Relaxed structures: Ir8Ni

Biaxial strain was applied to Ir8Ni in the (110) plane. Positive strain is tensile. Indices refer to the conventional cell of the ordered crystal (I4/mmm). On the cubic axes of the simpler crystal in which Ni and Ir aren't told apart, (110) is of the type {100}. The atoms and the rest of the lattice relaxed, so that the only stress is the imposed one.

Ir8Ni (I4/mmm), relaxed in LDA (GPAW):
{"group": "I4/mmm", "cell": {"a": 8.001, "c": 3.775}, "sites": [["Ir", "8h", 0.167, 0.167, 0.5], ["Ir", "8i", 0, 0.3328, 0], ["Ni", "2a", 0, 0, 0]]}

Ir8Ni (I4/mmm), relaxed in SCAN (VASP):
{"group": "I4/mmm", "cell": {"a": 7.977, "c": 3.761}, "sites": [["Ir", "8h", 0.1677, 0.1677, 0.5], ["Ir", "8i", 0, 0.3331, 0], ["Ni", "2a", 0, 0, 0]]}

Ir8Ni (I4/mmm), -1% biaxial strain in the (110) plane, relaxed in r2SCAN (VASP):
{"group": "Fmmm", "cell": {"a": 3.787, "b": 11.348, "c": 11.565}, "sites": [["Ir", "8h", 0, 0.1661, 0.5], ["Ir", "8i", 0, 0, 0.3326], ["Ir", "16m", 0, 0.1666, 0.1664], ["Ni", "4a", 0, 0, 0]]}

Ir8Ni (I4/mmm), -1% biaxial strain in the (110) plane, relaxed in PBEsol (VASP):
{"group": "Fmmm", "cell": {"a": 3.768, "b": 11.293, "c": 11.508}, "sites": [["Ir", "8h", 0, 0.1661, 0.5], ["Ir", "8i", 0, 0, 0.3326], ["Ir", "16m", 0, 0.1666, 0.1663], ["Ni", "4a", 0, 0, 0]]}

Ir8Ni (I4/mmm), +1% biaxial strain in the (110) plane, relaxed in r2SCAN (VASP):
{"group": "Fmmm", "cell": {"a": 3.863, "b": 11.361, "c": 11.578}, "sites": [["Ir", "8h", 0, 0.1666, 0.5], ["Ir", "8i", 0, 0, 0.332], ["Ir", "16m", 0, 0.1665, 0.1662], ["Ni", "4a", 0, 0, 0]]}

Ir8Ni (I4/mmm), +1% biaxial strain in the (110) plane, relaxed in PBEsol (VASP):
{"group": "Fmmm", "cell": {"a": 3.844, "b": 11.306, "c": 11.521}, "sites": [["Ir", "8h", 0, 0.1666, 0.5], ["Ir", "8i", 0, 0, 0.332], ["Ir", "16m", 0, 0.1665, 0.1662], ["Ni", "4a", 0, 0, 0]]}

Ir8Ni (I4/mmm), +2% biaxial strain in the (110) plane, relaxed in r2SCAN (VASP):
{"group": "Fmmm", "cell": {"a": 3.901, "b": 11.262, "c": 11.692}, "sites": [["Ir", "8h", 0, 0.1661, 0.5], ["Ir", "8i", 0, 0, 0.3309], ["Ir", "16m", 0, 0.1665, 0.1659], ["Ni", "4a", 0, 0, 0]]}

Ir8Ni (I4/mmm), +2% biaxial strain in the (110) plane, relaxed in PBEsol (VASP):
{"group": "Fmmm", "cell": {"a": 3.882, "b": 11.206, "c": 11.635}, "sites": [["Ir", "8h", 0, 0.1661, 0.5], ["Ir", "8i", 0, 0, 0.331], ["Ir", "16m", 0, 0.1665, 0.1659], ["Ni", "4a", 0, 0, 0]]}

Ir8Ni (I4/mmm), +2% biaxial strain in the (110) plane, relaxed in LDA (GPAW):
{"group": "Fmmm", "cell": {"a": 3.851, "b": 11.117, "c": 11.542}, "sites": [["Ir", "8h", 0, 0.1661, 0.5], ["Ir", "8i", 0, 0, 0.331], ["Ir", "16m", 0, 0.1665, 0.1659], ["Ni", "4a", 0, 0, 0]]}

Ir8Ni (I4/mmm), +2% biaxial strain in the (110) plane, relaxed in SCAN (VASP):
{"group": "Fmmm", "cell": {"a": 3.837, "b": 11.101, "c": 11.507}, "sites": [["Ir", "8h", 0, 0.1668, 0.5], ["Ir", "8i", 0, 0, 0.3301], ["Ir", "16m", 0, 0.1665, 0.1659], ["Ni", "4a", 0, 0, 0]]}

Ir8Ni (I4/mmm), +2% biaxial strain in the (110) plane, other dimensions held, relaxed in r2SCAN (VASP):
{"group": "Fmmm", "cell": {"a": 3.901, "b": 11.463, "c": 11.692}, "sites": [["Ir", "8h", 0, 0.167, 0.5], ["Ir", "8i", 0, 0, 0.3314], ["Ir", "16m", 0, 0.1666, 0.1663], ["Ni", "4a", 0, 0, 0]]}

Ir8Ni (I4/mmm), +2% biaxial strain in the (110) plane, other dimensions held, relaxed in PBEsol (VASP):
{"group": "Fmmm", "cell": {"a": 3.882, "b": 11.407, "c": 11.635}, "sites": [["Ir", "8h", 0, 0.167, 0.5], ["Ir", "8i", 0, 0, 0.3315], ["Ir", "16m", 0, 0.1666, 0.1663], ["Ni", "4a", 0, 0, 0]]}
